Relaxed structures from a DFT study of As on F's site in YOF (R-3m)

They can include metastable forms and reference structures, such as a clean host or a free molecule. Learned potentials proposed many of the starting structures, and made any amorphous part.

A periodic cell (AsF21O22Y22, charge -2), relaxed in r2SCAN:
66
Lattice="7.5924 -6.5752 0 -7.5924 -2.1917 6.2998 -1.8981 -7.6711 -6.2998" pbc="T T T"
F 0.028 -8.842 -5.67
Y 3.783 -13.165 -4.627
Y -1.894 -9.918 -4.641
Y 1.928 -9.881 -4.568
O -1.874 -7.683 -4.289
O 0.034 -10.961 -3.994
O 3.821 -11.024 -4.041
O 1.828 -7.707 -4.01
O -1.907 -9.913 -2.396
O 1.998 -9.91 -2.356
O 5.671 -9.845 -2.374
O -3.731 -6.635 -2.369
O 0.001 -6.523 -2.386
O 0.058 -13.148 -2.235
O 3.772 -6.577 -2.22
Y -1.792 -7.756 -2.053
Y 1.888 -7.689 -1.753
Y 0.041 -10.964 -1.748
Y 3.837 -11.003 -1.748
Y -3.818 -10.935 -1.74
Y -5.649 -7.685 -1.741
Y 5.664 -7.69 -1.716
Y -0.045 -4.377 -1.725
F 0.187 -8.879 -0.947
F 1.947 -12.055 -0.704
F -5.68 -12.027 -0.688
F -1.884 -11.993 -0.721
F -7.551 -8.771 -0.677
F 3.767 -8.811 -0.694
F 1.864 -5.511 -0.678
F -0.087 -2.203 -0.672
F -4.24 -9.039 -0.624
F -1.897 -4.872 -0.536
As -1.959 -7.596 0.473
F -1.86 -14.18 0.647
F -0.006 -10.933 0.671
F 1.87 -7.684 0.7
F 5.611 -7.684 0.661
F -5.733 -7.598 0.732
F 3.773 -4.38 0.689
F -3.777 -11.027 0.76
F -3.899 -4.365 0.78
F 0.104 -4.366 0.755
Y -1.897 -12.019 1.727
Y 3.743 -8.779 1.719
Y -7.558 -8.719 1.66
Y -3.825 -8.763 1.801
Y -0.042 -8.737 1.819
Y -5.717 -5.455 1.782
Y 1.89 -5.492 1.774
Y -1.939 -5.429 1.829
O 1.855 -9.873 2.328
O 3.796 -6.567 2.284
O -7.606 -6.55 2.293
O -1.921 -3.21 2.294
O -1.91 -9.913 2.409
O 0.08 -6.498 2.447
O -3.931 -6.505 2.476
O -3.872 -2.213 3.922
O -0.023 -8.745 4.095
O -1.915 -5.462 4.094
O -5.767 -5.444 4.103
Y -3.843 -6.558 4.62
Y 0.006 -6.54 4.606
Y -5.713 -3.271 4.572
F -1.916 -7.649 5.636

A periodic cell (AsF21O22Y22), relaxed in r2SCAN:
66
Lattice="7.5924 -6.5752 0 -7.5924 -2.1917 6.2998 -1.8981 -7.6711 -6.2998" pbc="T T T"
F 0.026 -8.831 -5.623
Y -1.848 -9.882 -4.601
Y 3.828 -13.168 -4.546
Y 1.914 -9.926 -4.498
O -1.873 -7.711 -4.062
O 1.825 -7.742 -3.961
O 1.968 -14.199 -3.938
O 3.797 -11.056 -3.91
O 0.056 -10.983 -3.947
O 5.693 -9.741 -2.417
O -0.018 -13.216 -2.288
O -1.884 -9.911 -2.302
O -0.003 -6.541 -2.28
O 1.903 -9.849 -2.21
O -3.634 -6.675 -2.187
Y -1.745 -7.79 -1.855
Y -3.815 -11.034 -1.774
Y 5.692 -7.648 -1.763
Y 0.069 -4.317 -1.806
Y 0.007 -11.018 -1.721
Y 1.911 -7.667 -1.701
Y 3.86 -10.93 -1.644
Y -5.667 -7.731 -1.647
F 1.791 -12.055 -0.769
F -5.664 -12.076 -0.693
F -1.91 -12.06 -0.7
F -7.611 -8.829 -0.692
F 3.838 -8.71 -0.726
F 1.904 -5.464 -0.698
F 0.033 -2.231 -0.71
F -4.172 -9.251 -0.599
F -0.067 -8.705 -0.583
F -1.688 -4.754 -0.569
As -3.385 -6.785 0.176
F -1.892 -14.242 0.682
F 0.007 -10.975 0.675
F 1.964 -7.658 0.699
F 5.718 -7.669 0.658
F 3.813 -4.406 0.671
F -3.94 -4.12 0.746
F -3.796 -11.139 0.832
F -5.913 -7.738 0.767
F 0.188 -4.349 0.818
Y -1.892 -12.065 1.719
Y -3.888 -8.939 1.726
Y -7.609 -8.776 1.73
Y 3.805 -8.714 1.743
Y -5.665 -5.475 1.662
Y -1.74 -5.342 1.718
Y 0.048 -8.805 1.76
Y 1.956 -5.496 1.762
O -1.898 -9.767 2.187
O -3.668 -6.633 2.23
O -0.003 -6.623 2.231
O 1.847 -9.873 2.307
O -7.588 -6.552 2.288
O -1.865 -3.225 2.289
O -5.59 -5.499 3.933
O -3.853 -2.227 3.927
O -3.819 -8.774 4
O -0.001 -8.784 4.02
O -1.868 -5.516 3.99
Y -3.753 -6.597 4.555
Y 0.006 -6.616 4.559
Y -5.673 -3.313 4.554
F -1.892 -7.668 5.626

A periodic cell (AsF21O22Y22, charge +2), relaxed in r2SCAN:
66
Lattice="7.5924 -6.5752 0 -7.5924 -2.1917 6.2998 -1.8981 -7.6711 -6.2998" pbc="T T T"
F 0.036 -8.796 -5.627
Y 3.825 -13.16 -4.633
Y -1.873 -9.907 -4.631
Y 1.878 -9.899 -4.555
O -1.869 -7.69 -4.127
O 0.015 -10.999 -4.012
O 1.869 -7.711 -3.965
O 1.969 -14.193 -3.94
O 3.78 -11.036 -3.932
O -0.071 -13.211 -2.329
O -5.701 -9.864 -2.275
O -1.871 -9.933 -2.325
O 1.846 -9.818 -2.262
O 5.691 -9.807 -2.332
O 0.058 -6.53 -2.323
O 3.794 -6.603 -2.229
O -3.581 -6.705 -2.088
Y -1.6 -7.845 -1.979
Y 0.033 -4.344 -1.779
Y -3.797 -10.966 -1.682
Y -0.009 -11.032 -1.739
Y 3.757 -10.791 -1.735
Y -5.831 -7.717 -1.738
Y 1.909 -7.652 -1.674
Y 5.731 -7.662 -1.725
F 1.816 -12.052 -0.819
F -5.682 -12.073 -0.676
F -1.882 -12.034 -0.664
F -7.601 -8.772 -0.68
F 3.799 -8.761 -0.684
F 1.882 -5.465 -0.668
F 0.027 -2.231 -0.699
F -3.951 -8.841 -0.562
F -0.047 -8.701 -0.577
F -1.951 -5.234 -0.603
As -3.337 -6.796 -0.234
F -1.9 -14.217 0.677
F 0.053 -10.964 0.69
F -5.748 -7.696 0.74
F 1.958 -7.668 0.732
F 5.692 -7.698 0.666
F 0.009 -4.393 0.717
F 3.816 -4.416 0.672
F -3.801 -11.02 0.753
F -3.814 -4.284 0.763
Y -1.88 -12.055 1.721
Y -7.563 -8.74 1.686
Y -5.646 -5.489 1.71
Y 1.9 -5.497 1.711
Y 0.089 -8.829 1.783
Y 3.823 -8.75 1.77
Y -3.859 -8.893 1.874
Y -1.828 -5.366 1.872
O -1.881 -9.791 2.238
O -0.067 -6.635 2.24
O 1.928 -9.883 2.324
O -3.673 -6.649 2.293
O -7.583 -6.549 2.28
O -1.875 -3.244 2.349
O 0.031 -8.792 4.039
O -5.644 -5.517 3.97
O -1.88 -5.458 4.067
Y -3.781 -6.587 4.593
Y -0.023 -6.613 4.575
Y -5.665 -3.33 4.582
F -1.881 -7.684 5.637

A periodic cell (AsF21O22Y22, charge -1, atomic moments summing to 0.7 μB), relaxed in r2SCAN:
66
Lattice="7.5924 -6.5752 0 -7.5924 -2.1917 6.2998 -1.8981 -7.6711 -6.2998" pbc="T T T"
F 0.034 -8.795 -5.654
Y 3.758 -13.121 -4.655
Y -1.883 -9.905 -4.626
Y 1.915 -9.857 -4.582
O -1.921 -7.672 -4.267
O 3.825 -10.936 -4.086
O 0.015 -10.965 -4.04
O 1.834 -7.7 -3.97
O -1.835 -9.853 -2.374
O 1.958 -9.916 -2.378
O -0.029 -6.614 -2.354
O -3.833 -6.521 -2.424
O 5.691 -9.838 -2.314
O 0.038 -13.111 -2.238
O 3.761 -6.588 -2.183
Y -1.977 -7.658 -2.056
Y 3.813 -10.959 -1.766
Y -5.689 -7.662 -1.767
Y -3.786 -10.91 -1.728
Y 0.036 -10.936 -1.739
Y 1.85 -7.72 -1.701
Y 5.69 -7.679 -1.705
Y -0.041 -4.424 -1.731
F -3.931 -8.812 -1.023
F -1.919 -5.38 -0.806
F 1.951 -12.051 -0.652
F -5.667 -12.046 -0.677
F -1.906 -11.979 -0.688
F 0.35 -8.987 -0.674
F 3.744 -8.823 -0.678
F -7.56 -8.743 -0.668
F 1.833 -5.506 -0.658
F -0.052 -2.223 -0.656
As -1.89 -7.734 0.546
F 5.615 -7.689 0.649
F -1.868 -14.179 0.663
F -0.002 -11.003 0.744
F -3.813 -10.859 0.694
F -5.653 -7.701 0.703
F -3.748 -4.41 0.736
F -0.043 -4.413 0.724
F 3.777 -4.385 0.684
F 1.92 -7.655 0.764
Y -1.884 -12.002 1.73
Y -7.582 -8.755 1.684
Y 3.794 -8.781 1.739
Y -5.699 -5.486 1.763
Y 1.886 -5.481 1.769
Y 0.112 -8.761 1.867
Y -3.889 -8.749 1.905
Y -1.913 -5.443 1.884
O 1.943 -9.924 2.321
O -7.59 -6.596 2.305
O 3.792 -6.57 2.281
O -1.889 -3.223 2.33
O -1.896 -9.866 2.373
O -3.903 -6.525 2.468
O 0.094 -6.517 2.455
O -3.871 -2.218 3.973
O 0.028 -8.772 4.103
O -5.756 -5.477 4.093
O -1.905 -5.465 4.086
Y -3.843 -6.557 4.635
Y 0.028 -6.539 4.625
Y -5.681 -3.309 4.601
F -1.898 -7.652 5.613

A periodic cell (AsF21O22Y22, charge +1, atomic moments summing to 0.8 μB), relaxed in r2SCAN:
66
Lattice="7.5924 -6.5752 0 -7.5924 -2.1917 6.2998 -1.8981 -7.6711 -6.2998" pbc="T T T"
F 0.019 -8.796 -5.62
Y 3.819 -13.157 -4.559
Y -1.848 -9.861 -4.594
Y 1.893 -9.925 -4.528
O -1.891 -7.681 -4.055
O 1.947 -14.203 -3.957
O 0.034 -10.996 -3.993
O 1.854 -7.767 -3.958
O 3.793 -11.015 -3.942
O 5.701 -9.789 -2.358
O -0.037 -13.206 -2.315
O -5.718 -9.877 -2.31
O -1.849 -9.881 -2.317
O 0.032 -6.568 -2.323
O 1.878 -9.863 -2.224
O -3.692 -6.633 -2.172
Y -1.77 -7.744 -1.856
Y 0.051 -4.35 -1.795
Y -3.792 -10.983 -1.728
Y -0.012 -11.009 -1.738
Y 3.825 -10.9 -1.705
Y -5.725 -7.705 -1.708
Y 1.891 -7.681 -1.689
Y 5.709 -7.661 -1.734
F -5.676 -12.073 -0.679
F -1.9 -12.052 -0.691
F 1.75 -12.046 -0.736
F -3.874 -9.019 -0.699
F -7.611 -8.793 -0.695
F 3.818 -8.738 -0.711
F 1.889 -5.473 -0.682
F -1.732 -5.204 -0.729
F 0.031 -2.226 -0.712
F -0.103 -8.66 -0.556
As -3.466 -6.745 0.227
F -1.899 -14.235 0.682
F -0.001 -10.946 0.696
F 1.956 -7.675 0.711
F 5.709 -7.676 0.666
F 3.815 -4.413 0.663
F 0.085 -4.346 0.747
F -3.803 -11.069 0.758
F -5.809 -7.815 0.76
F -3.767 -4.187 0.77
Y -1.888 -12.064 1.724
Y -7.595 -8.782 1.72
Y -5.701 -5.46 1.683
Y 1.925 -5.498 1.73
Y -3.88 -8.98 1.804
Y 0.064 -8.811 1.773
Y 3.823 -8.724 1.76
Y -1.738 -5.316 1.789
O -1.893 -9.794 2.227
O -3.698 -6.633 2.222
O -0.028 -6.619 2.231
O 1.898 -9.876 2.3
O -7.581 -6.557 2.269
O -1.843 -3.213 2.333
O -5.608 -5.507 3.949
O -3.818 -8.775 4.018
O 0.015 -8.788 4.023
O -1.884 -5.493 4.003
Y -3.768 -6.59 4.587
Y 0.001 -6.614 4.57
Y -5.665 -3.317 4.568
F -1.889 -7.676 5.624

A periodic cell (AsF21O22Y22, charge +3, atomic moments summing to 0.8 μB), relaxed in r2SCAN:
66
Lattice="7.5924 -6.5752 0 -7.5924 -2.1917 6.2998 -1.8981 -7.6711 -6.2998" pbc="T T T"
F 0.017 -8.738 -5.657
Y 3.792 -13.129 -4.575
Y -1.82 -9.756 -4.615
Y 1.871 -9.927 -4.537
O -1.891 -7.615 -4.086
O 0.02 -10.969 -4.031
O 3.773 -10.968 -3.992
O 1.771 -7.797 -3.925
O -0.171 -13.223 -2.443
O -1.842 -9.824 -2.329
O 5.685 -9.843 -2.303
O -3.799 -6.581 -2.302
O -0.012 -6.563 -2.304
O 3.73 -6.6 -2.278
O 1.857 -9.903 -2.214
O -5.697 -9.813 -2.231
Y -1.897 -7.645 -1.905
Y -0.039 -10.994 -1.764
Y -5.733 -7.652 -1.755
Y 0.022 -4.388 -1.791
Y 3.793 -10.952 -1.735
Y -3.764 -10.844 -1.663
Y 1.821 -7.713 -1.655
Y 5.7 -7.692 -1.724
F 1.848 -12.163 -0.701
F -5.699 -12.099 -0.678
F -1.888 -12.007 -0.662
F 1.849 -5.486 -0.657
F -1.862 -5.318 -0.694
F 0.089 -2.264 -0.738
F 3.758 -8.755 -0.62
F -7.579 -8.661 -0.647
F -3.709 -8.735 -0.582
F -0.094 -8.72 -0.559
F -1.95 -14.223 0.636
F 5.728 -7.601 0.603
F 3.797 -4.424 0.63
F -3.854 -11.022 0.701
F 0.088 -11.025 0.692
F -3.806 -4.392 0.732
F -5.616 -7.737 0.831
F 1.817 -7.665 0.839
F 0.008 -4.34 0.813
As -1.934 -7.447 0.99
Y 1.95 -5.426 1.65
Y -1.917 -12.105 1.737
Y -7.59 -8.754 1.708
Y 3.769 -8.64 1.747
Y -5.698 -5.551 1.66
Y -3.984 -9.083 1.84
Y 0.172 -9.066 1.817
Y -1.902 -4.925 1.774
O -3.32 -6.821 1.989
O -0.54 -6.837 1.955
O 2.024 -9.975 2.333
O -1.895 -9.913 2.285
O -7.597 -6.569 2.265
O 3.788 -6.51 2.29
O -1.893 -2.942 2.347
O -5.531 -5.623 3.868
O -1.881 -5.34 3.945
O 0.08 -8.775 4.012
Y -3.72 -6.6 4.598
Y -0.043 -6.597 4.63
Y -5.607 -3.346 4.594
F -1.896 -7.646 5.537

A periodic cell (AsF21O22Y22, charge +3, atomic moments summing to 0.7 μB), relaxed in r2SCAN:
66
Lattice="7.5924 -6.5752 0 -7.5924 -2.1917 6.2998 -1.8981 -7.6711 -6.2998" pbc="T T T"
F 0.041 -8.775 -5.657
Y 3.776 -13.096 -4.628
Y 1.939 -9.868 -4.598
Y -1.816 -9.831 -4.623
O -1.923 -7.629 -4.155
O 3.844 -10.952 -4.084
O 0.057 -10.949 -4.06
O 1.796 -7.707 -3.995
O -0.154 -13.222 -2.48
O 5.707 -9.658 -2.469
O 1.956 -9.887 -2.361
O -3.823 -6.51 -2.354
O -1.808 -9.787 -2.333
O -0.016 -6.608 -2.3
O -5.613 -9.763 -2.225
Y -1.949 -7.598 -1.988
Y 0.031 -10.962 -1.822
Y 3.825 -10.892 -1.796
Y -5.732 -7.601 -1.78
Y 0.004 -4.379 -1.776
Y -3.712 -10.845 -1.681
Y 1.886 -7.712 -1.737
Y 5.725 -7.622 -1.656
F 1.797 -12.064 -0.71
F -5.593 -12.037 -0.702
F -1.815 -11.97 -0.694
F -7.607 -8.732 -0.708
F 3.808 -8.735 -0.67
F 1.883 -5.522 -0.715
F -1.879 -5.378 -0.739
F 0.001 -2.236 -0.678
F 0.284 -8.97 -0.6
F -3.661 -8.651 -0.615
F -1.904 -14.194 0.576
F 5.708 -7.609 0.606
F -3.79 -4.355 0.606
F 3.793 -4.379 0.611
F -5.722 -7.679 0.663
F -3.736 -10.879 0.767
As -1.614 -7.685 0.841
F 1.956 -7.647 0.812
F -0.02 -4.4 0.793
F 0.046 -11.005 0.906
Y -1.873 -12.14 1.629
Y 1.961 -5.403 1.608
Y -7.618 -8.773 1.682
Y 3.902 -8.641 1.75
Y -5.664 -5.555 1.735
O -1.821 -9.198 1.776
Y 0.491 -9.027 1.787
Y -4.073 -8.773 1.763
Y -2.032 -5.128 1.778
O -0.422 -6.847 1.908
O -7.603 -6.636 2.289
O -3.769 -6.56 2.274
O 3.814 -6.488 2.261
O -1.852 -3.085 2.332
O -5.36 -3.419 2.383
O 0.098 -8.827 3.949
O -3.769 -8.813 3.957
O -5.67 -5.528 4.022
O -1.824 -5.382 3.963
Y -3.757 -6.57 4.53
Y -0.023 -6.605 4.562
Y -5.564 -3.318 4.637
F -1.884 -7.633 5.536

A periodic cell (AsF21O22Y22, charge +2), relaxed in r2SCAN:
66
Lattice="7.5924 -6.5752 0 -7.5924 -2.1917 6.2998 -1.8981 -7.6711 -6.2998" pbc="T T T"
F -0.011 -8.751 -5.648
Y 3.762 -13.147 -4.581
Y 1.853 -9.922 -4.575
Y -1.852 -9.758 -4.616
O -1.901 -7.618 -4.05
O -0.026 -10.979 -4.038
O 3.752 -10.976 -4.006
O 1.841 -7.757 -4.01
O -0.087 -13.172 -2.354
O -1.862 -9.828 -2.351
O -5.687 -9.789 -2.266
O -3.824 -6.597 -2.313
O 0.015 -6.578 -2.33
O 5.696 -10.002 -2.211
O 1.837 -9.879 -2.248
Y -0.049 -10.981 -1.769
Y -5.753 -7.63 -1.759
Y -1.894 -7.641 -1.839
Y 0.075 -4.414 -1.775
Y 3.74 -10.993 -1.749
Y -3.773 -10.827 -1.718
Y 5.695 -7.779 -1.748
Y 1.883 -7.677 -1.746
F 0.042 -2.168 -0.778
F -5.742 -12.051 -0.686
F 1.899 -12.124 -0.696
F -7.624 -8.745 -0.704
F 3.769 -8.723 -0.701
F 1.904 -5.525 -0.675
F -1.879 -12.018 -0.645
F -3.562 -8.684 -0.556
F -0.192 -8.701 -0.582
F -1.893 -5.701 -0.55
F -3.863 -11.025 0.637
F 0.115 -11.049 0.642
F 5.697 -7.616 0.605
F -3.797 -4.316 0.63
F -0.001 -4.291 0.635
F -1.89 -14.256 0.666
F -5.62 -7.743 0.709
F 1.814 -7.705 0.737
F 3.742 -4.384 0.664
Y 0.146 -9.058 1.628
Y -1.904 -5.018 1.621
Y -1.899 -12.194 1.747
Y -3.902 -9.026 1.667
Y -7.587 -8.773 1.694
Y 3.776 -8.655 1.717
Y -5.624 -5.561 1.713
Y 1.862 -5.457 1.694
O -3.516 -6.575 2.185
O -0.26 -6.525 2.209
O -1.897 -10.122 2.28
O 2.003 -9.955 2.289
O -7.537 -6.594 2.264
O 3.739 -6.522 2.264
O -1.901 -3.022 2.261
As -1.83 -7.566 2.705
O -3.825 -8.798 3.923
O 0.028 -8.773 3.876
O -5.603 -5.557 3.946
O -1.895 -5.213 3.977
Y -5.651 -3.3 4.549
Y -3.706 -6.542 4.602
Y -0.064 -6.522 4.622
F -1.903 -7.596 5.705

A periodic cell (AsF21O22Y22, charge +2), relaxed in r2SCAN:
66
Lattice="7.5924 -6.5752 0 -7.5924 -2.1917 6.2998 -1.8981 -7.6711 -6.2998" pbc="T T T"
F -0.002 -8.797 -5.63
Y 3.734 -13.139 -4.608
Y -1.868 -9.866 -4.599
Y 1.921 -9.878 -4.599
O 0.01 -10.978 -4.06
O 3.817 -10.999 -4.084
O -1.958 -7.655 -4.123
O 1.812 -7.705 -4
O 5.667 -9.677 -2.46
O -0.169 -13.243 -2.438
O 1.957 -9.924 -2.417
O -1.818 -9.802 -2.3
O -0.03 -6.673 -2.272
O -3.871 -6.54 -2.335
O -5.636 -9.784 -2.196
Y -1.987 -7.614 -1.938
Y 0.018 -10.995 -1.826
Y 3.795 -10.922 -1.783
Y 1.87 -7.755 -1.724
Y -5.763 -7.623 -1.747
Y 5.696 -7.627 -1.676
Y -0.045 -4.408 -1.733
Y -3.731 -10.856 -1.648
F -1.915 -5.396 -0.797
F 1.75 -12.066 -0.683
F -5.636 -12.043 -0.665
F -1.823 -11.987 -0.676
F 3.778 -8.798 -0.656
F -7.619 -8.748 -0.674
F 1.828 -5.53 -0.687
F -3.679 -8.684 -0.601
F -0.07 -2.246 -0.643
F 0.516 -9.195 -0.549
F -1.925 -14.229 0.59
F 5.653 -7.629 0.617
F -3.819 -4.427 0.629
F -5.728 -7.665 0.687
F 3.745 -4.415 0.656
F -3.73 -10.895 0.793
F 1.947 -7.652 0.812
F -0.085 -4.423 0.787
As -1.557 -7.667 0.855
F -0.028 -11.044 1.013
Y -1.909 -12.183 1.645
Y 1.876 -5.454 1.648
Y -7.628 -8.811 1.714
Y 0.435 -9.023 1.789
Y -4.025 -8.707 1.804
Y 3.876 -8.681 1.77
Y -5.726 -5.555 1.791
O -1.843 -9.172 1.923
Y -2.11 -5.234 1.872
O -0.371 -6.789 2.047
O -7.639 -6.691 2.336
O 3.767 -6.526 2.292
O 2.202 -10 2.405
O -3.892 -6.533 2.419
O -1.882 -3.129 2.367
O -3.818 -8.822 4.025
O 0.082 -8.847 3.998
O -5.755 -5.508 4.094
O -1.884 -5.398 4.055
Y -3.838 -6.58 4.612
Y -0.065 -6.63 4.557
Y -5.605 -3.317 4.657
F -1.918 -7.655 5.563

A periodic cell (AsF21O22Y22, charge +1, atomic moments summing to 0.7 μB), relaxed in r2SCAN:
66
Lattice="7.5924 -6.5752 0 -7.5924 -2.1917 6.2998 -1.8981 -7.6711 -6.2998" pbc="T T T"
F 0.014 -8.803 -5.613
Y 3.821 -13.161 -4.591
Y -1.855 -9.876 -4.599
Y 1.903 -9.921 -4.524
O -1.898 -7.68 -4.056
O 0.04 -10.987 -3.98
O 1.857 -7.747 -3.965
O 1.971 -14.189 -3.936
O 3.794 -11.055 -3.917
O 5.697 -9.771 -2.377
O -0.044 -13.213 -2.318
O -5.729 -9.881 -2.326
O -1.861 -9.893 -2.314
O 0.035 -6.559 -2.316
O 1.884 -9.846 -2.229
O -3.648 -6.664 -2.056
Y -1.717 -7.776 -1.864
Y 0.056 -4.339 -1.796
Y -3.799 -10.999 -1.735
Y -0.008 -11.014 -1.735
Y 3.828 -10.861 -1.692
Y -5.758 -7.729 -1.694
Y 1.909 -7.665 -1.695
Y 5.709 -7.653 -1.746
F 1.751 -12.043 -0.755
F -5.672 -12.064 -0.682
F -1.903 -12.05 -0.699
F -7.616 -8.806 -0.696
F 3.826 -8.729 -0.712
F 1.887 -5.467 -0.689
F -1.729 -5.091 -0.671
F 0.028 -2.234 -0.71
F -3.974 -9.088 -0.63
F -0.07 -8.68 -0.562
As -3.471 -6.743 0.06
F -1.892 -14.228 0.675
F 0 -10.96 0.693
F 1.973 -7.66 0.716
F 5.71 -7.68 0.663
F 3.809 -4.408 0.665
F -3.794 -11.1 0.8
F -5.838 -7.779 0.752
F 0.104 -4.352 0.78
F -3.805 -4.177 0.762
Y -1.882 -12.061 1.718
Y -7.595 -8.776 1.717
Y -5.671 -5.478 1.677
Y 1.926 -5.491 1.731
Y -3.874 -8.937 1.786
Y 0.072 -8.818 1.77
Y 3.821 -8.723 1.758
Y -1.775 -5.345 1.77
O -1.89 -9.777 2.213
O -3.688 -6.64 2.246
O -0.037 -6.628 2.222
O 1.897 -9.881 2.302
O -7.579 -6.557 2.279
O -1.856 -3.231 2.325
O -5.61 -5.502 3.949
O -3.81 -8.778 4.02
O 0.014 -8.788 4.023
O -1.88 -5.497 4.003
Y -3.769 -6.59 4.564
Y -0.007 -6.612 4.559
Y -5.67 -3.322 4.566
F -1.888 -7.673 5.637

A periodic cell (AsF21O22Y22), relaxed in r2SCAN:
66
Lattice="7.5924 -6.5752 0 -7.5924 -2.1917 6.2998 -1.8981 -7.6711 -6.2998" pbc="T T T"
F 0.008 -8.806 -5.598
Y -1.855 -9.855 -4.571
Y 3.806 -13.147 -4.527
Y 1.902 -9.926 -4.498
O 0.039 -10.992 -3.968
O 1.831 -7.764 -3.951
O -1.905 -7.685 -4.023
O 1.936 -14.196 -3.936
O 3.799 -11.001 -3.919
O -0.023 -13.2 -2.275
O -5.74 -9.878 -2.3
O -1.839 -9.883 -2.313
O 5.699 -9.769 -2.347
O 0.023 -6.577 -2.302
O 1.885 -9.863 -2.201
O -3.704 -6.621 -2.217
Y -1.808 -7.734 -1.806
Y 0.067 -4.332 -1.792
Y -3.798 -11.01 -1.744
Y -0.004 -11.006 -1.715
Y 1.897 -7.679 -1.686
Y 5.686 -7.651 -1.726
Y 3.847 -10.948 -1.637
Y -5.662 -7.697 -1.639
F -3.873 -9.087 -0.774
F -1.672 -5.162 -0.778
F -5.675 -12.067 -0.666
F -1.908 -12.045 -0.674
F 1.78 -12.043 -0.718
F -7.648 -8.819 -0.687
F 3.821 -8.707 -0.708
F 1.889 -5.459 -0.668
F 0.023 -2.214 -0.693
F -0.112 -8.675 -0.548
As -3.413 -6.773 0.378
F -1.904 -14.23 0.704
F 0.001 -10.948 0.703
F -5.911 -7.813 0.749
F 1.943 -7.663 0.714
F 5.705 -7.661 0.683
F 3.813 -4.402 0.688
F -3.813 -11.07 0.775
F 0.098 -4.33 0.772
F -3.858 -4.098 0.757
Y -1.896 -12.055 1.748
Y -7.621 -8.787 1.749
Y -5.685 -5.451 1.69
Y -3.889 -8.956 1.775
Y 0.037 -8.796 1.782
Y 3.797 -8.701 1.781
Y 1.933 -5.491 1.766
Y -1.738 -5.319 1.766
O -1.904 -9.794 2.234
O 1.863 -9.858 2.325
O -3.738 -6.608 2.318
O -0.006 -6.608 2.253
O -7.585 -6.549 2.293
O -1.867 -3.199 2.329
O -3.827 -8.772 4.031
O -0.013 -8.779 4.031
O -5.608 -5.479 3.97
O -1.873 -5.507 4.017
Y -3.767 -6.588 4.596
Y 0.005 -6.61 4.585
Y -5.684 -3.299 4.58
F -1.895 -7.667 5.642

A periodic cell (AsF21O22Y22), relaxed in r2SCAN:
66
Lattice="7.5924 -6.5752 0 -7.5924 -2.1917 6.2998 -1.8981 -7.6711 -6.2998" pbc="T T T"
F 0.024 -8.787 -5.617
Y 3.751 -13.161 -4.634
Y -1.886 -9.861 -4.608
Y 1.917 -9.867 -4.618
O -0.019 -11.008 -4.081
O 3.804 -10.996 -4.085
O -1.907 -7.648 -4.14
O 1.953 -7.681 -4.05
O -0.099 -13.232 -2.372
O 1.919 -9.911 -2.443
O 0.042 -6.674 -2.376
O -3.876 -6.618 -2.402
O -1.825 -9.819 -2.327
O 5.681 -9.838 -2.325
O -5.668 -9.812 -2.214
Y -1.927 -7.615 -1.938
Y 0.016 -11.003 -1.822
Y 3.761 -10.967 -1.813
Y 1.883 -7.753 -1.755
Y -5.737 -7.647 -1.76
Y -3.733 -10.846 -1.65
Y 5.687 -7.724 -1.722
Y -0.051 -4.457 -1.724
F -2.004 -5.414 -1.12
F -5.696 -12.054 -0.685
F 1.866 -12.062 -0.747
F -1.843 -11.991 -0.698
F -7.598 -8.767 -0.679
F 3.748 -8.818 -0.688
F 1.838 -5.544 -0.667
F -0.014 -2.216 -0.657
F 0.385 -9.156 -0.644
F -3.626 -8.676 -0.617
F -1.901 -14.229 0.603
F 5.643 -7.668 0.642
F -3.779 -4.415 0.649
F -3.773 -10.949 0.671
F -5.65 -7.67 0.658
As -1.266 -7.286 0.728
F -0.147 -4.377 0.717
F 3.763 -4.417 0.656
F 0.042 -11.141 0.8
F 1.895 -7.728 0.789
Y -1.898 -12.119 1.728
Y -7.53 -8.796 1.689
Y 3.786 -8.709 1.748
Y 1.824 -5.522 1.672
Y 0.125 -9.124 1.823
Y -3.694 -8.746 1.788
Y -5.7 -5.581 1.784
Y -2.121 -5.224 1.956
O -0.153 -6.65 2.214
O -1.883 -9.964 2.323
O -7.6 -6.662 2.322
O 3.739 -6.556 2.257
O 2.072 -9.997 2.374
O -3.859 -6.554 2.417
O -1.907 -3.101 2.376
O -3.789 -8.793 4.046
O 0.048 -8.829 4.039
O -5.745 -5.529 4.078
O -1.904 -5.406 4.123
Y -3.843 -6.608 4.627
Y -0.043 -6.625 4.577
Y -5.645 -3.331 4.624
F -1.903 -7.68 5.579
